Relaxed structures: FeIrCo4

Films of FeIrCo4 with (110) faces were cut to different thicknesses. Each has the bulk's composition, and bare surfaces. Indices refer to the conventional cell of the ordered crystal (Pmmm). The in-plane lattice was held at the bulk's, and all atoms relaxed.

The (110) surface of FeIrCo4 (Pmmm), 4.1 Å film, spin-polarized, not the ground state, relaxed in PBEsol:
12
Lattice="7.5527 0 0 0 4.3114 0 0 0 15.0567" pbc="T T F"
Ir 3.776 0.62 6.51
Fe 0 2.78 6.549
Co 1.239 0.618 6.58
Co 6.314 0.618 6.58
Co 2.479 2.756 6.552
Co 5.074 2.756 6.552
Fe 0 1.312 8.508
Co 2.479 1.337 8.505
Co 5.074 1.337 8.505
Co 1.239 3.474 8.477
Ir 3.776 3.472 8.547
Co 6.314 3.474 8.477

The (110) surface of FeIrCo4 (Pmmm), 6.2 Å film, spin-polarized, not the ground state, relaxed in PBEsol:
18
Lattice="7.5527 0 0 0 4.3114 0 0 0 17.1135" pbc="T T F"
Ir 3.776 0.603 6.485
Fe 0 2.737 6.518
Co 1.237 0.575 6.558
Co 6.315 0.575 6.558
Co 2.478 2.737 6.554
Co 5.074 2.737 6.554
Fe 0 1.291 8.557
Co 2.404 1.291 8.557
Co 5.149 1.291 8.557
Co 1.222 3.447 8.557
Ir 3.776 3.447 8.557
Co 6.331 3.447 8.557
Co 1.237 2.008 10.556
Ir 3.776 1.98 10.629
Co 6.315 2.008 10.556
Fe 0 4.157 10.596
Co 2.478 4.157 10.56
Co 5.074 4.157 10.56

The (110) surface of FeIrCo4 (Pmmm), 8.2 Å film, spin-polarized, not the ground state, relaxed in PBEsol:
24
Lattice="7.5527 0 0 0 4.3114 0 0 0 19.1702" pbc="T T F"
Ir 3.776 0.606 6.456
Fe 0 2.744 6.527
Co 1.233 0.572 6.579
Co 6.32 0.572 6.579
Co 2.473 2.731 6.551
Co 5.08 2.731 6.551
Co 2.449 1.281 8.527
Co 5.104 1.281 8.527
Co 1.228 3.427 8.539
Co 6.325 3.427 8.539
Ir 3.776 3.451 8.543
Fe 0 1.276 8.56
Ir 3.776 1.933 10.628
Co 1.228 1.957 10.632
Co 6.325 1.957 10.632
Fe 0 4.108 10.61
Co 2.449 4.103 10.643
Co 5.104 4.103 10.643
Co 1.233 0.5 12.591
Co 6.32 0.5 12.591
Fe 0 2.64 12.643
Co 2.473 2.653 12.619
Co 5.08 2.653 12.619
Ir 3.776 0.467 12.715
